Computed properties of LaPt2AlSi (P4/nmm)

This crystal was modelled from LaPt2GeSi (P4/nmm; itself made from LaPt2Ge2 by substitution) by replacing Ge by Al.

Method
The geometry is from PBE (VASP, 500 eV cutoff) under symmetry constraints. Values from the machine-learned potential MACE-MPA-0 follow a separate relaxation.

Computing times, on virtual CPUs of a shared server
Method | k-points | One run
PBE (VASP) | 7×7×3 | not given
MS2 (GPAW) | 7×7×3 | 11 min on 4 CPUs
MACE-MPA-0 | n/a | under 1 s on 1 CPU
One run is the wall time to compute the 10-atom cell from scratch, at fixed geometry with those k-points, plus any analysis of its bands, orbitals and charges, which differs between methods.

The density of states is a broadened average over interpolated bands, and can be 20% or more from the value at the Fermi level itself.

Structure
The crystal is tetragonal (P4/nmm). Its primitive cell in extended XYZ format, in Å:
10
Lattice="4.367 0 0 0 4.367 0 0 0 10.0456" pbc="T T T"
Si 2.183 2.183 5.023
Si 0 0 5.023
Al 0 2.183 8.749
Al 2.183 0 1.296
La 0 2.183 2.622
La 2.183 0 7.423
Pt 2.183 2.183 0
Pt 0 0 0
Pt 0 2.183 6.184
Pt 2.183 0 3.862

Properties
Property | Method and value
Formation energy (eV/atom) | PBE gives −1.105, MACE-MPA-0 gives −1.117
Volume per atom (Å³) | PBE gives 19.16, MACE-MPA-0 gives 19.23
Bulk modulus (GPa) | MACE-MPA-0 gives 106
Density of states within 0.4 eV of E_F (states/eV per atom) | PBE gives 0.55

It has no band gap in PBE.

Stability
At 0 K, MACE-MPA-0 finds no imaginary vibration in a supercell of 40 atoms.